Relaxed structures: MgZn5O6

In MgZn5O6, one Zn atom in 20 (site 1 of 3) was replaced by Al, Ni or Ga. All runs used one cell of 48 atoms, in which the atoms and the lattice relaxed.

MgZn5O6 (P-4m2), relaxed in r2SCAN:
{"group": "P-4m2", "cell": {"a": 3.227, "c": 13.596}, "sites": [["Mg", "1c", 0.5, 0.5, 0.5], ["O", "2g", 0, 0.5, 0.0834], ["O", "2g", 0, 0.5, 0.4178], ["O", "2g", 0, 0.5, 0.7498], ["Zn", "1a", 0, 0, 0], ["Zn", "2e", 0, 0, 0.3337], ["Zn", "2f", 0.5, 0.5, 0.1668]]}

MgZn5O6 (P-4m2), relaxed in PBEsol:
{"group": "P-4m2", "cell": {"a": 3.228, "c": 13.569}, "sites": [["Mg", "1c", 0.5, 0.5, 0.5], ["O", "2g", 0, 0.5, 0.0833], ["O", "2g", 0, 0.5, 0.4172], ["O", "2g", 0, 0.5, 0.7501], ["Zn", "1a", 0, 0, 0], ["Zn", "2e", 0, 0, 0.3334], ["Zn", "2f", 0.5, 0.5, 0.1666]]}

MgZn5O6 (P-4m2), relaxed in r2SCAN+rVV10:
{"group": "P-4m2", "cell": {"a": 3.218, "c": 13.552}, "sites": [["Mg", "1c", 0.5, 0.5, 0.5], ["O", "2g", 0, 0.5, 0.0834], ["O", "2g", 0, 0.5, 0.4177], ["O", "2g", 0, 0.5, 0.7499], ["Zn", "1a", 0, 0, 0], ["Zn", "2e", 0, 0, 0.3336], ["Zn", "2f", 0.5, 0.5, 0.1667]]}

MgZn5O6 (P-4m2), relaxed in HSE06:
{"group": "P-4m2", "cell": {"a": 3.234, "c": 13.663}, "sites": [["Mg", "1c", 0.5, 0.5, 0.5], ["O", "2g", 0, 0.5, 0.0835], ["O", "2g", 0, 0.5, 0.4182], ["O", "2g", 0, 0.5, 0.7495], ["Zn", "1a", 0, 0, 0], ["Zn", "2e", 0, 0, 0.3341], ["Zn", "2f", 0.5, 0.5, 0.167]]}

Al substituting for Zn (site 1 of 3) in MgZn5O6 (P-4m2), 1 in 20, relaxed in r2SCAN:
48
Lattice="0 6.4571 0 -6.459 0 0 3.2295 3.2286 13.58" pbc="T T T"
Zn -3.229 3.229 0.012
Zn 0 3.229 0.005
Zn -3.229 6.457 0.007
O -3.229 1.612 1.131
O 0 1.607 1.122
O -3.229 4.845 1.131
O 0 4.85 1.122
Zn -4.845 1.617 2.266
Zn -1.614 1.617 2.266
Zn -4.845 4.84 2.266
Zn -1.614 4.84 2.266
O -4.835 3.229 3.422
O -1.624 3.229 3.422
O -4.841 6.457 3.406
O -1.618 6.457 3.406
Zn 0 3.229 4.529
Zn -3.229 6.457 4.523
Zn 0 6.457 4.516
Zn -3.229 3.229 4.56
O -3.229 1.59 5.732
O 0 1.607 5.689
O 0 4.85 5.689
O -3.229 4.867 5.732
Mg -1.6 1.619 6.793
Mg 1.6 1.619 6.793
Mg -1.6 4.838 6.793
Mg 1.6 4.838 6.793
O -1.603 3.229 7.914
O 1.603 3.229 7.914
O -1.465 6.457 8.006
O 1.465 6.457 8.006
Zn -3.229 3.229 9.037
Zn 0 3.229 9.046
Zn -3.229 6.457 9.071
Al 0 6.457 9.054
O 0 4.979 10.062
O 0 7.935 10.062
O -3.229 4.847 10.152
O -3.229 8.068 10.152
Zn -1.625 4.854 11.316
Zn 1.625 4.854 11.316
Zn -1.625 8.061 11.316
Zn 1.625 8.061 11.316
O -1.595 3.229 12.395
O 1.595 3.229 12.395
O -1.609 6.457 12.43
O 1.609 6.457 12.43
Zn -3.229 3.229 13.559

Al substituting for Zn (site 1 of 3) in MgZn5O6 (P-4m2), 1 in 20, relaxed in PBEsol:
48
Lattice="0 6.4559 0 -6.4594 0 0 3.2297 3.228 13.5632" pbc="T T T"
Zn -3.23 3.228 0.013
Zn 0 3.228 0.006
Zn -3.23 6.456 0.008
O -3.23 1.612 1.128
O 0 1.607 1.119
O -3.23 4.844 1.128
O 0 4.849 1.119
Zn -4.846 1.617 2.261
Zn -1.614 1.617 2.261
Zn -4.846 4.839 2.261
Zn -1.614 4.839 2.261
O -4.835 3.228 3.412
O -1.624 3.228 3.412
O -4.842 6.456 3.396
O -1.618 6.456 3.396
Zn -3.23 3.228 4.548
Zn 0 3.228 4.519
Zn -3.23 6.456 4.511
Zn 0 6.456 4.506
O -3.23 1.59 5.713
O 0 1.607 5.673
O 0 4.849 5.673
O -3.23 4.866 5.713
Mg -1.601 1.618 6.782
Mg 1.601 1.618 6.782
Mg -1.601 4.838 6.782
Mg 1.601 4.838 6.782
O -1.605 3.228 7.91
O 1.605 3.228 7.91
O -1.47 6.456 8.001
O 1.47 6.456 8.001
Zn -3.23 3.228 9.028
Zn 0 3.228 9.033
Zn -3.23 6.456 9.064
Al 0 6.456 9.053
O -3.23 4.844 10.145
O 0 4.968 10.063
O 0 7.944 10.063
O -3.23 8.067 10.145
Zn -1.626 4.852 11.306
Zn 1.626 4.852 11.306
Zn -1.626 8.06 11.306
Zn 1.626 8.06 11.306
O -1.596 3.228 12.383
O 1.596 3.228 12.383
O -1.609 6.456 12.417
O 1.609 6.456 12.417
Zn -3.23 3.228 13.544

Al substituting for Zn (site 1 of 3) in MgZn5O6 (P-4m2), 1 in 20, relaxed in r2SCAN+rVV10:
48
Lattice="0 6.4399 0 -6.4412 0 0 3.2206 3.22 13.5363" pbc="T T T"
Zn -3.221 3.22 0.012
Zn 0 3.22 0.005
Zn -3.221 6.44 0.008
O -3.221 1.608 1.128
O 0 1.603 1.117
O -3.221 4.832 1.128
O 0 4.837 1.117
Zn -4.832 1.613 2.258
Zn -1.609 1.613 2.258
Zn -4.832 4.827 2.258
Zn -1.609 4.827 2.258
O -4.821 3.22 3.409
O -1.62 3.22 3.409
O -4.828 6.44 3.393
O -1.613 6.44 3.393
Zn -3.221 3.22 4.545
Zn 0 3.22 4.514
Zn -3.221 6.44 4.507
Zn 0 6.44 4.5
O -3.221 1.585 5.712
O 0 1.603 5.67
O 0 4.837 5.67
O -3.221 4.855 5.712
Mg -1.596 1.615 6.772
Mg 1.596 1.615 6.772
Mg -1.596 4.825 6.772
Mg 1.596 4.825 6.772
O -1.598 3.22 7.89
O 1.598 3.22 7.89
O -1.463 6.44 7.979
O 1.463 6.44 7.979
Zn -3.221 3.22 9.01
Zn 0 3.22 9.022
Zn -3.221 6.44 9.038
Al 0 6.44 9.026
O 0 4.964 10.034
O 0 7.915 10.034
O -3.221 4.834 10.121
O -3.221 8.045 10.121
Zn -1.62 4.84 11.28
Zn 1.62 4.84 11.28
Zn -1.62 8.039 11.28
Zn 1.62 8.039 11.28
O -1.59 3.22 12.356
O 1.59 3.22 12.356
O -1.604 6.44 12.391
O 1.604 6.44 12.391
Zn -3.221 3.22 13.515

Al substituting for Zn (site 1 of 3) in MgZn5O6 (P-4m2), 1 in 20, relaxed in HSE06:
48
Lattice="0 6.4754 0 -6.4787 0 0 3.2394 3.2377 13.6305" pbc="T T T"
Zn -3.239 3.238 0.011
Zn 0 3.238 0.006
Zn -3.239 6.475 0.004
O -3.239 1.616 1.136
O 0 1.612 1.128
O -3.239 4.859 1.136
O 0 4.864 1.128
Zn -4.859 1.621 2.277
Zn -1.62 1.621 2.277
Zn -4.859 4.855 2.277
Zn -1.62 4.855 2.277
O -4.849 3.238 3.441
O -1.629 3.238 3.441
O -4.855 6.475 3.426
O -1.624 6.475 3.426
Zn -3.239 6.475 4.549
Zn 0 6.475 4.539
Zn -3.239 3.238 4.582
Zn 0 3.238 4.551
O 0 1.612 5.717
O 0 4.863 5.717
O -3.239 1.594 5.763
O -3.239 4.881 5.763
Mg -1.603 1.624 6.82
Mg 1.603 1.624 6.82
Mg -1.603 4.851 6.82
Mg 1.603 4.851 6.82
O -1.61 3.238 7.937
O 1.61 3.238 7.937
O -1.468 6.475 8.033
O 1.468 6.475 8.033
Zn -3.239 3.238 9.066
Zn 0 3.238 9.064
Zn -3.239 6.475 9.106
Al 0 6.475 9.08
O 0 4.995 10.088
O 0 7.955 10.088
O -3.239 4.86 10.185
O -3.239 8.091 10.185
Zn -1.63 4.869 11.354
Zn 1.63 4.869 11.354
Zn -1.63 8.082 11.354
Zn 1.63 8.082 11.354
O -1.6 3.238 12.436
O 1.6 3.238 12.436
O -1.615 6.475 12.473
O 1.615 6.475 12.473
Zn -3.239 3.238 13.611

Ni substituting for Zn (site 1 of 3) in MgZn5O6 (P-4m2), 1 in 20, spin-polarized, relaxed in r2SCAN:
48
Lattice="0 6.486 0 -6.4513 0 0 3.2257 3.243 13.5249" pbc="T T T"
Zn -3.226 6.486 0.007
Zn 0 6.486 0.011
O -3.226 1.626 1.122
O 0 1.629 1.123
O -3.226 4.86 1.122
O 0 4.857 1.123
Zn -4.838 1.627 2.259
Zn -1.614 1.627 2.259
Zn -4.838 4.859 2.259
Zn -1.614 4.859 2.259
O -4.834 3.243 3.389
O -1.617 3.243 3.389
O -4.837 6.486 3.374
O -1.614 6.486 3.374
Zn -3.226 3.243 4.536
Zn 0 3.243 4.521
Zn -3.226 6.486 4.513
Zn 0 6.486 4.509
O 0 1.617 5.645
O 0 4.869 5.645
O -3.226 1.611 5.659
O -3.226 4.875 5.659
Mg -1.606 4.875 6.772
Mg 1.606 4.875 6.772
Mg -1.606 8.097 6.772
Mg 1.606 8.097 6.772
O -1.62 3.243 7.857
O 1.62 3.243 7.857
O -1.591 6.486 7.898
O 1.591 6.486 7.898
Zn -3.226 3.243 9.004
Zn 0 3.243 8.973
Zn -3.226 6.486 9.013
Ni 0 6.486 9.083
O 0 4.821 10.127
O -3.226 4.861 10.135
O -3.226 8.111 10.135
O 0 8.151 10.127
Zn -1.612 4.854 11.264
Zn 1.612 4.854 11.264
Zn -1.612 8.118 11.264
Zn 1.612 8.118 11.264
O -1.614 3.243 12.399
O 1.614 3.243 12.399
O -1.61 6.486 12.376
O 1.61 6.486 12.376
Zn -3.226 6.486 13.513
Zn 0 6.486 13.519

Ni substituting for Zn (site 1 of 3) in MgZn5O6 (P-4m2), 1 in 20, spin-polarized, relaxed in PBEsol:
48
Lattice="0 6.4877 0 -6.454 0 0 3.227 3.2438 13.4892" pbc="T T T"
Zn 0 0 0.001
Zn -3.227 6.488 0.008
O -3.227 1.625 1.118
O 0 1.626 1.114
O -3.227 4.862 1.118
O 0 4.861 1.114
Zn -4.841 1.627 2.251
Zn -1.613 1.627 2.251
Zn -4.841 4.86 2.251
Zn -1.613 4.86 2.251
O -4.836 3.244 3.381
O -1.618 3.244 3.381
O -4.839 6.488 3.364
O -1.615 6.488 3.364
Zn -3.227 3.244 4.525
Zn 0 3.244 4.507
Zn -3.227 6.488 4.497
Zn 0 6.488 4.493
O -3.227 1.608 5.647
O 0 1.616 5.629
O -3.227 4.879 5.647
O 0 4.871 5.629
Mg -1.604 4.874 6.758
Mg 1.604 4.874 6.758
Mg -1.604 8.101 6.758
Mg 1.604 8.101 6.758
O -1.621 3.244 7.848
O 1.621 3.244 7.848
O -1.583 6.488 7.904
O 1.583 6.488 7.904
Zn -3.227 3.244 8.987
Zn 0 3.244 8.953
Zn -3.227 6.488 9.008
Ni 0 6.488 9.046
O 0 4.844 10.078
O -3.227 4.862 10.112
O -3.227 8.114 10.112
O 0 8.131 10.078
Zn -1.609 4.86 11.234
Zn 1.609 4.86 11.234
Zn -1.609 8.115 11.234
Zn 1.609 8.115 11.234
O -1.608 6.488 12.341
O 1.608 6.488 12.341
O -1.61 3.244 12.354
O 1.61 3.244 12.354
Zn -3.227 6.488 13.476
Zn 0 6.488 13.487

Ni substituting for Zn (site 1 of 3) in MgZn5O6 (P-4m2), 1 in 20, spin-polarized, relaxed in r2SCAN+rVV10:
48
Lattice="0 6.4706 0 -6.4341 0 0 3.2171 3.2353 13.4753" pbc="T T T"
Zn -3.217 6.471 0.008
Zn 0 6.471 0.012
O -3.217 1.622 1.117
O 0 1.625 1.118
O -3.217 4.848 1.117
O 0 4.845 1.118
Zn -4.825 1.624 2.25
Zn -1.609 1.624 2.25
Zn -4.825 4.847 2.25
Zn -1.609 4.847 2.25
O -4.821 3.235 3.376
O -1.613 3.235 3.376
O -4.825 6.471 3.36
O -1.61 6.471 3.36
Zn -3.217 3.235 4.52
Zn 0 3.235 4.504
Zn -3.217 6.471 4.495
Zn 0 6.471 4.491
O -3.217 1.607 5.638
O 0 1.613 5.624
O -3.217 4.864 5.638
O 0 4.857 5.624
Mg -1.601 4.864 6.748
Mg 1.601 4.864 6.748
Mg -1.601 8.077 6.748
Mg 1.601 8.077 6.748
O -1.617 3.235 7.827
O 1.617 3.235 7.827
O -1.586 6.471 7.871
O 1.586 6.471 7.871
Zn 0 3.235 8.938
Zn -3.217 3.235 8.973
Zn -3.217 6.471 8.981
Ni 0 6.471 9.055
O -3.217 4.849 10.099
O 0 4.808 10.091
O -3.217 8.092 10.099
O 0 8.133 10.091
Zn -1.608 4.841 11.224
Zn 1.608 4.841 11.224
Zn -1.608 8.1 11.224
Zn 1.608 8.1 11.224
O -1.605 6.471 12.33
O 1.605 6.471 12.33
O -1.61 3.235 12.355
O 1.61 3.235 12.355
Zn -3.217 6.471 13.462
Zn 0 6.471 13.469

Ni substituting for Zn (site 1 of 3) in MgZn5O6 (P-4m2), 1 in 20, spin-polarized, relaxed in HSE06:
48
Lattice="0 6.4945 0 -6.4672 0 0 3.2336 3.2473 13.6086" pbc="T T T"
Zn -3.234 6.495 0.006
Zn 0 6.495 0.009
O -3.234 1.627 1.132
O 0 1.629 1.133
O -3.234 4.867 1.132
O 0 4.865 1.133
Zn -4.85 1.628 2.276
Zn -1.618 1.628 2.276
Zn -4.85 4.867 2.276
Zn -1.618 4.867 2.276
O -4.847 3.247 3.414
O -1.62 3.247 3.414
O -4.85 6.495 3.402
O -1.618 6.495 3.402
Zn -3.234 6.495 4.547
Zn 0 6.495 4.544
Zn -3.234 3.247 4.566
Zn 0 3.247 4.554
O -3.234 1.615 5.698
O 0 1.62 5.688
O -3.234 4.879 5.698
O 0 4.874 5.688
Mg -1.611 4.879 6.812
Mg 1.611 4.879 6.812
Mg -1.611 8.11 6.812
Mg 1.611 8.11 6.812
O -1.623 3.247 7.903
O 1.623 3.247 7.903
O -1.598 6.495 7.938
O 1.598 6.495 7.938
Zn 0 3.247 9.03
Zn -3.234 3.247 9.054
Zn -3.234 6.495 9.063
Ni 0 6.495 9.111
O 0 4.834 10.187
O -3.234 4.867 10.194
O -3.234 8.122 10.194
O 0 8.155 10.187
Zn -1.617 4.861 11.332
Zn 1.617 4.861 11.332
Zn -1.617 8.128 11.332
Zn 1.617 8.128 11.332
O -1.618 3.247 12.475
O 1.618 3.247 12.475
O -1.614 6.495 12.455
O 1.614 6.495 12.455
Zn -3.234 6.495 13.599
Zn 0 6.495 13.603

Ga substituting for Zn (site 1 of 3) in MgZn5O6 (P-4m2), 1 in 20, relaxed in r2SCAN:
48
Lattice="0 6.4675 0 -6.4695 0 0 3.2348 3.2337 13.6069" pbc="T T T"
Zn 0 0 0.002
Zn -3.235 3.234 0.013
Zn 0 3.234 0.012
Zn -3.235 6.467 0.016
O -3.235 1.617 1.137
O 0 1.614 1.132
O -3.235 4.85 1.137
O 0 4.854 1.132
Zn -4.852 1.619 2.27
Zn -1.617 1.619 2.27
Zn -4.852 4.848 2.27
Zn -1.617 4.848 2.27
O -4.847 3.234 3.419
O -1.622 3.234 3.419
O -4.851 6.467 3.408
O -1.618 6.467 3.408
Zn -3.235 3.234 4.546
Zn 0 3.234 4.531
Zn -3.235 6.467 4.523
Zn 0 6.467 4.523
O -3.235 1.601 5.713
O 0 1.612 5.692
O -3.235 4.867 5.713
O 0 4.855 5.692
Mg -1.611 1.629 6.786
Mg 1.611 1.629 6.786
Mg -1.611 4.839 6.786
Mg 1.611 4.839 6.786
O -1.612 3.234 7.918
O 1.612 3.234 7.918
O -1.533 6.467 7.974
O 1.533 6.467 7.974
Zn 0 3.234 9.045
Zn -3.235 3.234 9.057
Zn -3.235 6.467 9.099
Ga 0 6.467 9.076
O 0 4.924 10.135
O 0 8.011 10.135
O -3.235 4.85 10.183
O -3.235 8.085 10.183
Zn -1.638 4.853 11.358
Zn 1.638 4.853 11.358
Zn -1.638 8.082 11.358
Zn 1.638 8.082 11.358
O -1.606 3.234 12.449
O 1.606 3.234 12.449
O -1.614 6.467 12.464
O 1.614 6.467 12.464

Ga substituting for Zn (site 1 of 3) in MgZn5O6 (P-4m2), 1 in 20, relaxed in PBEsol:
48
Lattice="0 6.4667 0 -6.4699 0 0 3.235 3.2334 13.5882" pbc="T T T"
Zn -3.235 3.233 0.014
Zn 0 3.233 0.013
Zn -3.235 6.467 0.017
Zn 0 6.467 0.003
O -3.235 1.617 1.134
O 0 1.614 1.129
O -3.235 4.85 1.134
O 0 4.853 1.129
Zn -4.853 1.619 2.265
Zn -1.617 1.619 2.265
Zn -4.853 4.848 2.265
Zn -1.617 4.848 2.265
O -4.848 3.233 3.409
O -1.622 3.233 3.409
O -4.852 6.467 3.398
O -1.618 6.467 3.398
Zn -3.235 3.233 4.535
Zn 0 3.233 4.52
Zn -3.235 6.467 4.511
Zn 0 6.467 4.513
O -3.235 1.601 5.694
O 0 1.612 5.675
O -3.235 4.866 5.694
O 0 4.855 5.675
Mg -1.612 1.628 6.775
Mg 1.612 1.628 6.775
Mg -1.612 4.838 6.775
Mg 1.612 4.838 6.775
O -1.613 3.233 7.915
O 1.613 3.233 7.915
O -1.537 6.467 7.968
O 1.537 6.467 7.968
Zn -3.235 3.233 9.047
Zn 0 3.233 9.033
Zn -3.235 6.467 9.09
Ga 0 6.467 9.073
O 0 4.916 10.133
O 0 8.017 10.133
O -3.235 4.849 10.174
O -3.235 8.085 10.174
Zn -1.639 4.852 11.346
Zn 1.639 4.852 11.346
Zn -1.639 8.081 11.346
Zn 1.639 8.081 11.346
O -1.606 3.233 12.435
O 1.606 3.233 12.435
O -1.615 6.467 12.449
O 1.615 6.467 12.449

Ga substituting for Zn (site 1 of 3) in MgZn5O6 (P-4m2), 1 in 20, relaxed in r2SCAN+rVV10:
48
Lattice="0 6.4499 0 -6.4515 0 0 3.2258 3.2249 13.5629" pbc="T T T"
Zn 0 0 0.002
Zn -3.226 3.225 0.013
Zn 0 3.225 0.012
Zn -3.226 6.45 0.017
O -3.226 1.613 1.133
O 0 1.61 1.128
O -3.226 4.837 1.133
O 0 4.84 1.128
Zn -4.839 1.615 2.262
Zn -1.613 1.615 2.262
Zn -4.839 4.835 2.262
Zn -1.613 4.835 2.262
O -4.834 3.225 3.407
O -1.618 3.225 3.407
O -4.838 6.45 3.395
O -1.614 6.45 3.395
Zn -3.226 3.225 4.531
Zn 0 3.225 4.516
Zn -3.226 6.45 4.506
Zn 0 6.45 4.507
O -3.226 1.596 5.693
O 0 1.607 5.673
O 0 4.843 5.673
O -3.226 4.854 5.693
Mg -1.607 1.624 6.765
Mg 1.607 1.624 6.765
Mg -1.607 4.826 6.765
Mg 1.607 4.826 6.765
O -1.607 3.225 7.894
O 1.607 3.225 7.894
O -1.529 6.45 7.948
O 1.529 6.45 7.948
Zn -3.226 3.225 9.028
Zn 0 3.225 9.02
Ga 0 6.45 9.049
Zn -3.226 6.45 9.067
O 0 4.91 10.106
O 0 7.99 10.106
O -3.226 4.837 10.151
O -3.226 8.062 10.151
Zn -1.633 4.84 11.322
Zn 1.633 4.84 11.322
Zn -1.633 8.06 11.322
Zn 1.633 8.06 11.322
O -1.601 3.225 12.41
O 1.601 3.225 12.41
O -1.61 6.45 12.424
O 1.61 6.45 12.424

Ga substituting for Zn (site 1 of 3) in MgZn5O6 (P-4m2), 1 in 20, relaxed in HSE06:
48
Lattice="0 6.4855 0 -6.489 0 0 3.2445 3.2427 13.6605" pbc="T T T"
Zn 0 0 0.002
Zn -3.245 3.243 0.012
Zn 0 3.243 0.013
Zn -3.245 6.485 0.014
O -3.245 1.621 1.143
O 0 1.618 1.139
O -3.245 4.864 1.143
O 0 4.867 1.139
Zn -4.866 1.623 2.282
Zn -1.623 1.623 2.282
Zn -4.866 4.863 2.282
Zn -1.623 4.863 2.282
O -4.861 3.243 3.439
O -1.628 3.243 3.439
O -4.865 6.485 3.429
O -1.624 6.485 3.429
Zn -3.245 6.485 4.549
Zn 0 6.485 4.547
Zn -3.245 3.243 4.57
Zn 0 3.243 4.554
O -3.245 1.605 5.744
O 0 1.617 5.721
O -3.245 4.88 5.744
O 0 4.869 5.721
Mg -1.615 1.634 6.814
Mg 1.615 1.634 6.814
Mg -1.615 4.852 6.814
Mg 1.615 4.852 6.814
O -1.617 3.243 7.944
O 1.617 3.243 7.944
O -1.534 6.485 8.003
O 1.534 6.485 8.003
Zn -3.245 3.243 9.088
Zn 0 3.243 9.07
Zn -3.245 6.485 9.133
Ga 0 6.485 9.104
O -3.245 4.864 10.218
O 0 4.942 10.163
O 0 8.029 10.163
O -3.245 8.107 10.218
Zn -1.643 4.868 11.399
Zn 1.643 4.868 11.399
Zn -1.643 8.103 11.399
Zn 1.643 8.103 11.399
O -1.611 3.243 12.494
O 1.611 3.243 12.494
O -1.62 6.485 12.51
O 1.62 6.485 12.51
